Relaxed structures: HfPd8Al2

One point defect at a time was put into HfPd8Al2: Al vacancy; Pd vacancy (next to 2 Al, 2 Hf and 8 Pd); Hf interstitial. The perfect cell has 33 atoms. Its lattice was held, and the atoms relaxed.

HfPd8Al2 (Immm), relaxed in r2SCAN:
{"group": "Immm", "cell": {"a": 4.024, "b": 6.876, "c": 12.251}, "sites": [["Al", "4i", 0, 0, 0.3131], ["Hf", "2a", 0, 0, 0], ["Pd", "4h", 0, 0.1995, 0.5], ["Pd", "4j", 0, 0.5, 0.3512], ["Pd", "8l", 0, 0.2805, 0.1646]]}

HfPd8Al2 (Immm), relaxed in PBEsol:
{"group": "Immm", "cell": {"a": 4.005, "b": 6.838, "c": 12.166}, "sites": [["Al", "4i", 0, 0, 0.3129], ["Hf", "2a", 0, 0, 0], ["Pd", "4h", 0, 0.2, 0.5], ["Pd", "4j", 0, 0.5, 0.3507], ["Pd", "8l", 0, 0.2804, 0.1642]]}

A neutral Al vacancy in HfPd8Al2 (Immm), 33-atom cell, relaxed in r2SCAN:
{"group": "Imm2", "cell": {"a": 6.876, "b": 12.071, "c": 12.251}, "sites": [["Al", "2a", 0, 0, 0.6871], ["Al", "4d", 0, 0.3307, 0.3138], ["Al", "4d", 0, 0.3345, 0.6895], ["Hf", "2a", 0, 0, 0.9998], ["Hf", "4d", 0, 0.334, 0.9991], ["Pd", "2b", 0, 0.5, 0.1495], ["Pd", "2b", 0, 0.5, 0.8499], ["Pd", "4c", 0.1989, 0, 0.5012], ["Pd", "4c", 0.2181, 0.5, 0.6618], ["Pd", "4c", 0.2205, 0.5, 0.3359], ["Pd", "4d", 0, 0.1654, 0.1481], ["Pd", "4d", 0, 0.1701, 0.8512], ["Pd", "8e", 0.1986, 0.3314, 0.4994], ["Pd", "8e", 0.213, 0.1597, 0.3352], ["Pd", "8e", 0.2206, 0.1675, 0.6654]]}

A neutral Al vacancy in HfPd8Al2 (Immm), 33-atom cell, relaxed in PBEsol:
{"group": "Imm2", "cell": {"a": 6.838, "b": 12.016, "c": 12.166}, "sites": [["Al", "2b", 0, 0.5, 0.6874], ["Al", "4d", 0, 0.1653, 0.6899], ["Al", "4d", 0, 0.1694, 0.3133], ["Hf", "2b", 0, 0.5, 0.9997], ["Hf", "4d", 0, 0.166, 0.9989], ["Pd", "2a", 0, 0, 0.1499], ["Pd", "2a", 0, 0, 0.8496], ["Pd", "4c", 0.199, 0.5, 0.501], ["Pd", "4c", 0.2196, 0, 0.6622], ["Pd", "4c", 0.2205, 0, 0.3362], ["Pd", "4d", 0, 0.3297, 0.8505], ["Pd", "4d", 0, 0.3344, 0.1485], ["Pd", "8e", 0.199, 0.1685, 0.4993], ["Pd", "8e", 0.2118, 0.3411, 0.3357], ["Pd", "8e", 0.2206, 0.3325, 0.6649]]}

A neutral Pd vacancy (next to 2 Al, 2 Hf and 8 Pd) in HfPd8Al2 (Immm), 33-atom cell, relaxed in r2SCAN:
{"group": "Imm2", "cell": {"a": 6.876, "b": 12.071, "c": 12.251}, "sites": [["Al", "2a", 0, 0, 0.3138], ["Al", "2a", 0, 0, 0.6889], ["Al", "4d", 0, 0.3311, 0.6852], ["Al", "4d", 0, 0.3321, 0.3144], ["Hf", "2a", 0, 0, 0.9968], ["Hf", "4d", 0, 0.3357, 0.0019], ["Pd", "2b", 0, 0.5, 0.8517], ["Pd", "4c", 0.2051, 0, 0.5037], ["Pd", "4c", 0.2144, 0.5, 0.3304], ["Pd", "4c", 0.2187, 0.5, 0.6639], ["Pd", "4d", 0, 0.166, 0.1484], ["Pd", "4d", 0, 0.168, 0.8509], ["Pd", "8e", 0.2001, 0.3327, 0.4996], ["Pd", "8e", 0.221, 0.1656, 0.3355], ["Pd", "8e", 0.2268, 0.1646, 0.6654]]}

A neutral Pd vacancy (next to 2 Al, 2 Hf and 8 Pd) in HfPd8Al2 (Immm), 33-atom cell, relaxed in PBEsol:
{"group": "Imm2", "cell": {"a": 6.838, "b": 12.016, "c": 12.166}, "sites": [["Al", "2a", 0, 0, 0.3137], ["Al", "2a", 0, 0, 0.6887], ["Al", "4d", 0, 0.3313, 0.6856], ["Al", "4d", 0, 0.3322, 0.314], ["Hf", "2a", 0, 0, 0.9968], ["Hf", "4d", 0, 0.3359, 0.0021], ["Pd", "2b", 0, 0.5, 0.8511], ["Pd", "4c", 0.205, 0, 0.5033], ["Pd", "4c", 0.2149, 0.5, 0.3308], ["Pd", "4c", 0.219, 0.5, 0.6636], ["Pd", "4d", 0, 0.1662, 0.1489], ["Pd", "4d", 0, 0.1681, 0.8506], ["Pd", "8e", 0.2005, 0.3328, 0.4996], ["Pd", "8e", 0.2211, 0.1657, 0.3359], ["Pd", "8e", 0.2261, 0.1648, 0.6651]]}

A neutral Hf interstitial in HfPd8Al2 (Immm), 33-atom cell, relaxed in r2SCAN:
{"group": "Immm", "cell": {"a": 6.876, "b": 12.071, "c": 12.251}, "sites": [["Al", "4i", 0, 0, 0.3259], ["Al", "8l", 0, 0.3326, 0.3067], ["Hf", "2a", 0, 0, 0], ["Hf", "2b", 0, 0.5, 0.5], ["Hf", "4g", 0, 0.3404, 0], ["Pd", "4f", 0.2045, 0, 0.5], ["Pd", "4j", 0, 0.5, 0.152], ["Pd", "8l", 0, 0.1707, 0.1476], ["Pd", "8m", 0.2357, 0.5, 0.3299], ["Pd", "8n", 0.2041, 0.3224, 0.5], ["Pd", "16o", 0.2177, 0.166, 0.3355]]}

A neutral Hf interstitial in HfPd8Al2 (Immm), 33-atom cell, relaxed in PBEsol:
{"group": "Immm", "cell": {"a": 6.838, "b": 12.016, "c": 12.166}, "sites": [["Al", "4i", 0, 0, 0.3256], ["Al", "8l", 0, 0.3327, 0.3066], ["Hf", "2a", 0, 0, 0], ["Hf", "2b", 0, 0.5, 0.5], ["Hf", "4g", 0, 0.3401, 0], ["Pd", "4f", 0.205, 0, 0.5], ["Pd", "4j", 0, 0.5, 0.1521], ["Pd", "8l", 0, 0.1705, 0.1481], ["Pd", "8m", 0.2363, 0.5, 0.3297], ["Pd", "8n", 0.2047, 0.3224, 0.5], ["Pd", "16o", 0.2178, 0.1661, 0.3357]]}
